Relaxed structures: GaAlBN3

Hydrostatic pressure was applied to GaAlBN3. The atoms and the lattice relaxed at each pressure.

GaAlBN3 (P3m1), at 4 GPa, relaxed in PBE (VASP):
{"group": "P3m1", "cell": {"a": 2.974, "c": 7.282}, "sites": [["Al", "1c", "2/3", "1/3", 0.3203], ["B", "1a", 0, 0, 0.9908], ["Ga", "1b", "1/3", "2/3", 0.6784], ["N", "1a", 0, 0, 0.7844], ["N", "1b", "1/3", "2/3", 0.4141], ["N", "1c", "2/3", "1/3", 0.062]]}

GaAlBN3 (P3m1), at 8 GPa, relaxed in PBE (VASP):
{"group": "P3m1", "cell": {"a": 2.956, "c": 7.249}, "sites": [["Al", "1c", "2/3", "1/3", 0.32], ["B", "1a", 0, 0, 0.9913], ["Ga", "1b", "1/3", "2/3", 0.6781], ["N", "1a", 0, 0, 0.7846], ["N", "1b", "1/3", "2/3", 0.4141], ["N", "1c", "2/3", "1/3", 0.0619]]}

GaAlBN3 (P3m1), at 12 GPa, relaxed in PBE (VASP):
{"group": "P3m1", "cell": {"a": 2.938, "c": 7.219}, "sites": [["Al", "1c", "2/3", "1/3", 0.3198], ["B", "1a", 0, 0, 0.9918], ["Ga", "1b", "1/3", "2/3", 0.6778], ["N", "1a", 0, 0, 0.7848], ["N", "1b", "1/3", "2/3", 0.4141], ["N", "1c", "2/3", "1/3", 0.0618]]}
